Relaxed structures: Nb2WCN2

One point defect at a time was put into Nb2WCN2: N-on-C antisite; N vacancy (next to 6 Nb); O interstitial. The perfect cell has 24 atoms. Its lattice was held, and the atoms relaxed.

A neutral N-on-C antisite in Nb2WCN2 (P3m1), 24-atom cell, relaxed in PBEsol (VASP):
{"group": "P3m1", "cell": {"a": 5.848, "c": 8.566}, "sites": [["C", "3d", 0.5002, 0.0004, 0.3248], ["N", "1a", 0, 0, 0.0054], ["N", "1a", 0, 0, 0.3245], ["N", "1a", 0, 0, 0.6693], ["N", "3d", 0.0011, 0.5005, 0.6692], ["N", "3d", 0.0019, 0.5009, 0.0049], ["Nb", "1c", "2/3", "1/3", 0.4995], ["Nb", "1c", "2/3", "1/3", 0.8342], ["Nb", "3d", 0.1666, 0.3332, 0.4995], ["Nb", "3d", 0.1667, 0.3334, 0.8344], ["W", "1c", "2/3", "1/3", 0.1672], ["W", "3d", 0.1671, 0.3341, 0.1673]]}

A neutral N vacancy (next to 6 Nb) in Nb2WCN2 (P3m1), 24-atom cell, relaxed in PBEsol (VASP):
{"group": "P3m1", "cell": {"a": 5.848, "c": 8.566}, "sites": [["C", "1a", 0, 0, 0.325], ["C", "3d", 0.0012, 0.5006, 0.3243], ["N", "1a", 0, 0, 0.0029], ["N", "3d", 0.0002, 0.5001, 0.0053], ["N", "3d", 0.0002, 0.5001, 0.67], ["Nb", "1c", "2/3", "1/3", 0.5005], ["Nb", "1c", "2/3", "1/3", 0.8339], ["Nb", "3d", 0.1671, 0.3342, 0.4975], ["Nb", "3d", 0.1679, 0.3358, 0.8357], ["W", "1c", "2/3", "1/3", 0.1676], ["W", "3d", 0.1663, 0.3325, 0.1672]]}

A neutral O interstitial in Nb2WCN2 (P3m1), 24-atom cell, relaxed in PBEsol (VASP):
25
Lattice="5.8476 0 0 -2.9238 5.0642 0 0 0 8.5658" pbc="T T T"
N 1.511 0.818 0.023
N 4.417 0.818 0.033
N 0.032 3.359 0.01
N 2.967 3.369 0.032
W -1.417 2.515 1.401
W 1.497 2.515 1.4
W 0.038 5.033 1.401
W -2.89 5.051 1.399
C 1.505 0.817 2.732
C 4.424 0.819 2.728
C 0.034 3.357 2.746
C 2.967 3.37 2.73
Nb 0.028 0.009 4.248
Nb 1.578 2.484 4.169
Nb 4.371 2.496 4.203
Nb 0.003 5.055 4.23
N 1.466 0.906 5.713
N 4.4 0.873 5.714
N 2.977 3.343 5.719
O 0.761 3.512 5.68
N -0.624 3.627 5.693
Nb 0.029 0.005 7.12
Nb -0.008 5.052 7.121
Nb 1.577 2.486 7.188
Nb 4.364 2.492 7.162
